Ta3W2Mo (P3m1)

The starting structure is that of W (Im-3m), with 1/2 of the W replaced by Ta and 1/6 of the W replaced by Mo in one ordered arrangement.

How was it computed?
Structure relaxed by r2SCAN in our DFT code. Relaxed separately: PBEsol (our DFT code).

Computing times, on virtual CPUs of a shared AMD EPYC server
Method | k-points | One run
r2SCAN (our DFT code) | 9×9×6 | 58 s on 1 CPU
PBEsol (our DFT code) | 9×9×6 | 40 s on 1 CPU
MS2 (GPAW) | 9×9×6 | not given
MS0 (VASP) | 9×9×6 | not given
HSE06 (our DFT code) | 7×7×5 | 81 s on 4 CPUs
PBEsol+DMFT (w2dynamics) | 12×12×8 | not given
One run is the wall time to compute the 6-atom cell from scratch, at fixed geometry with those k-points, plus any analysis of its bands, orbitals and charges, which differs between methods. DMFT's k-points and times are for primitive cells, which can have fewer atoms, and one run covers its bands and all the iterations of its loop.

The plasma energy is the unscreened one, from the bands' slopes on the Fermi surface, which was sampled on a fine grid of its own, and not on the k-mesh. It is not the plasmon's energy, which is shifted by transitions between bands. Among metals that have been measured, Drude fits to optical data mostly come within 10% of such values for simple and noble metals. They are up to about 40% lower for transition metals and their compounds, and lower still for strongly correlated ones. The mean over directions is a root mean square. Spin-orbit coupling can matter with Ta and W: in tests on metals with 5d elements, it lowered the plasma energy by 5% typically and 17% at most. The resistivity is only the part that phonons cause in a perfect, ordered crystal, by the Boltzmann equation with harmonic phonons and no thermal expansion. In tests, half of 74 compounds measured 1.1 to 2 times r2SCAN's value, or 1.2 to 2.1 times PBEsol's, in part from their defects. A quarter measured more, carbides often several times as much, and a few about a third less than was computed. Spin-orbit coupling is left out, and can matter with Ta or W: in tests with Ta, W, Re, Ir and Pt, leaving it out put the resistivity 4 to 36% low. The mean over directions is the inverse of the mean conductivity, and is near a polycrystal's value.

Where are the atoms?
data_Ta3W2Mo
_symmetry_space_group_name_H-M 'P3m1'
_symmetry_Int_Tables_number 156
_cell_length_a 4.585
_cell_length_b 4.585
_cell_length_c 5.52
_cell_angle_alpha 90
_cell_angle_beta 90
_cell_angle_gamma 120
loop_
_atom_site_label
_atom_site_fract_x
_atom_site_fract_y
_atom_site_fract_z
Mo1 0 0 0.9985
Ta1 0.3333 0.6667 0.1613
Ta2 0.6667 0.3333 0.3356
Ta3 0 0 0.504
W1 0.3333 0.6667 0.6661
W2 0.6667 0.3333 0.8345

What does the calculation predict?
Formation energy (eV/atom): r2SCAN gives −0.076, PBEsol gives −0.082
Volume per atom (Å³): r2SCAN gives 16.75, PBEsol gives 16.44
Resistivity from phonons at 300 K (mean over directions), in μΩ cm: r2SCAN gives 8.26, PBEsol gives 6.86
Drude plasma energy (mean over directions), in eV: r2SCAN gives 7.20, PBEsol gives 7.37

It has no band gap in r2SCAN, and the states at the Fermi level are mainly Ta d and W d. It has none in HSE06 either. Dynamical mean-field theory (PBEsol+DMFT in w2dynamics; U = 3.2 eV and J = 0.53 eV on Mo d) describes the paramagnet at 600 K. Such results depend on U and J. The paramagnet is a Fermi liquid. It has a mass enhancement of 1.0 and no large unscreened d moment.

What is known of its stability?
At 0 K, r2SCAN finds no imaginary vibration in a supercell of 108 atoms.